Relaxed structures: TaVPd6

In TaVPd6, one Ta atom in 4 was replaced by Zr, Nb or Hf. All runs used one cell of 32 atoms, in which the atoms and the lattice relaxed.

TaVPd6 (P4/mmm), spin-polarized, relaxed in r2SCAN:
{"group": "P4/mmm", "cell": {"a": 5.569, "c": 3.877}, "sites": [["Pd", "2f", 0, 0.5, 0], ["Pd", "4k", 0.2472, 0.2472, 0.5], ["Ta", "1a", 0, 0, 0], ["V", "1c", 0.5, 0.5, 0]]}

TaVPd6 (P4/mmm), spin-polarized, relaxed in r2SCAN+rVV10:
{"group": "P4/mmm", "cell": {"a": 5.546, "c": 3.864}, "sites": [["Pd", "2f", 0, 0.5, 0], ["Pd", "4k", 0.2475, 0.2475, 0.5], ["Ta", "1a", 0, 0, 0], ["V", "1c", 0.5, 0.5, 0]]}

TaVPd6 (P4/mmm), spin-polarized, relaxed in HSE06:
{"group": "P4/mmm", "cell": {"a": 5.535, "c": 3.918}, "sites": [["Pd", "2f", 0, 0.5, 0], ["Pd", "4k", 0.2465, 0.2465, 0.5], ["Ta", "1a", 0, 0, 0], ["V", "1c", 0.5, 0.5, 0]]}

Zr substituting for Ta in TaVPd6 (P4/mmm), 1 in 4, spin-polarized, relaxed in r2SCAN:
{"group": "I4/mmm", "cell": {"a": 7.847, "c": 15.685}, "sites": [["Pd", "8f", 0.25, 0.25, 0.25], ["Pd", "8h", 0.2457, 0.2457, 0.5], ["Pd", "16n", 0, 0.247, 0.3741], ["Pd", "16n", 0, 0.2516, 0.1268], ["Ta", "2b", 0, 0, 0.5], ["Ta", "4e", 0, 0, 0.2466], ["V", "4c", 0, 0.5, 0], ["V", "4d", 0, 0.5, 0.25], ["Zr", "2a", 0, 0, 0]]}

Zr substituting for Ta in TaVPd6 (P4/mmm), 1 in 4, spin-polarized, relaxed in PBEsol:
{"group": "I4/mmm", "cell": {"a": 7.783, "c": 15.549}, "sites": [["Pd", "8f", 0.25, 0.25, 0.25], ["Pd", "8h", 0.2468, 0.2468, 0.5], ["Pd", "16n", 0, 0.2487, 0.3743], ["Pd", "16n", 0, 0.2528, 0.1264], ["Ta", "2b", 0, 0, 0.5], ["Ta", "4e", 0, 0, 0.2483], ["V", "4c", 0, 0.5, 0], ["V", "4d", 0, 0.5, 0.25], ["Zr", "2a", 0, 0, 0]]}

Zr substituting for Ta in TaVPd6 (P4/mmm), 1 in 4, spin-polarized, relaxed in HSE06:
{"group": "I4/mmm", "cell": {"a": 7.847, "c": 15.663}, "sites": [["Pd", "8f", 0.25, 0.25, 0.25], ["Pd", "8h", 0.2466, 0.2466, 0.5], ["Pd", "16n", 0, 0.2464, 0.3742], ["Pd", "16n", 0, 0.2505, 0.1264], ["Ta", "2b", 0, 0, 0.5], ["Ta", "4e", 0, 0, 0.2488], ["V", "4c", 0, 0.5, 0], ["V", "4d", 0, 0.5, 0.25], ["Zr", "2a", 0, 0, 0]]}

Nb substituting for Ta in TaVPd6 (P4/mmm), 1 in 4, spin-polarized, relaxed in r2SCAN:
{"group": "I4/mmm", "cell": {"a": 7.856, "c": 15.591}, "sites": [["Nb", "2a", 0, 0, 0], ["Pd", "8f", 0.25, 0.25, 0.25], ["Pd", "8h", 0.2487, 0.2487, 0.5], ["Pd", "16n", 0, 0.247, 0.3749], ["Pd", "16n", 0, 0.2482, 0.1255], ["Ta", "2b", 0, 0, 0.5], ["Ta", "4e", 0, 0, 0.2474], ["V", "4c", 0, 0.5, 0], ["V", "4d", 0, 0.5, 0.25]]}

Nb substituting for Ta in TaVPd6 (P4/mmm), 1 in 4, spin-polarized, relaxed in PBEsol:
{"group": "I4/mmm", "cell": {"a": 7.773, "c": 15.509}, "sites": [["Nb", "2a", 0, 0, 0], ["Pd", "8f", 0.25, 0.25, 0.25], ["Pd", "8h", 0.2496, 0.2496, 0.5], ["Pd", "16n", 0, 0.2491, 0.375], ["Pd", "16n", 0, 0.25, 0.1252], ["Ta", "2b", 0, 0, 0.5], ["Ta", "4e", 0, 0, 0.2494], ["V", "4c", 0, 0.5, 0], ["V", "4d", 0, 0.5, 0.25]]}

Hf substituting for Ta in TaVPd6 (P4/mmm), 1 in 4, spin-polarized, relaxed in r2SCAN:
{"group": "I4/mmm", "cell": {"a": 7.843, "c": 15.673}, "sites": [["Hf", "2a", 0, 0, 0], ["Pd", "8f", 0.25, 0.25, 0.25], ["Pd", "8h", 0.2462, 0.2462, 0.5], ["Pd", "16n", 0, 0.2472, 0.3742], ["Pd", "16n", 0, 0.251, 0.1265], ["Ta", "2b", 0, 0, 0.5], ["Ta", "4e", 0, 0, 0.2469], ["V", "4c", 0, 0.5, 0], ["V", "4d", 0, 0.5, 0.25]]}

Hf substituting for Ta in TaVPd6 (P4/mmm), 1 in 4, spin-polarized, relaxed in PBEsol:
{"group": "I4/mmm", "cell": {"a": 7.779, "c": 15.543}, "sites": [["Hf", "2a", 0, 0, 0], ["Pd", "8f", 0.25, 0.25, 0.25], ["Pd", "8h", 0.2472, 0.2472, 0.5], ["Pd", "16n", 0, 0.2489, 0.3743], ["Pd", "16n", 0, 0.2523, 0.1262], ["Ta", "2b", 0, 0, 0.5], ["Ta", "4e", 0, 0, 0.2487], ["V", "4c", 0, 0.5, 0], ["V", "4d", 0, 0.5, 0.25]]}

Hf substituting for Ta in TaVPd6 (P4/mmm), 1 in 4, spin-polarized, relaxed in r2SCAN+rVV10:
{"group": "I4/mmm", "cell": {"a": 7.811, "c": 15.611}, "sites": [["Hf", "2a", 0, 0, 0], ["Pd", "8f", 0.25, 0.25, 0.25], ["Pd", "8h", 0.2464, 0.2464, 0.5], ["Pd", "16n", 0, 0.2475, 0.3742], ["Pd", "16n", 0, 0.2513, 0.1264], ["Ta", "2b", 0, 0, 0.5], ["Ta", "4e", 0, 0, 0.247], ["V", "4c", 0, 0.5, 0], ["V", "4d", 0, 0.5, 0.25]]}

Hf substituting for Ta in TaVPd6 (P4/mmm), 1 in 4, spin-polarized, relaxed in HSE06:
{"group": "I4/mmm", "cell": {"a": 7.844, "c": 15.658}, "sites": [["Hf", "2a", 0, 0, 0], ["Pd", "8f", 0.25, 0.25, 0.25], ["Pd", "8h", 0.2468, 0.2468, 0.5], ["Pd", "16n", 0, 0.2465, 0.3743], ["Pd", "16n", 0, 0.2502, 0.1263], ["Ta", "2b", 0, 0, 0.5], ["Ta", "4e", 0, 0, 0.2491], ["V", "4c", 0, 0.5, 0], ["V", "4d", 0, 0.5, 0.25]]}
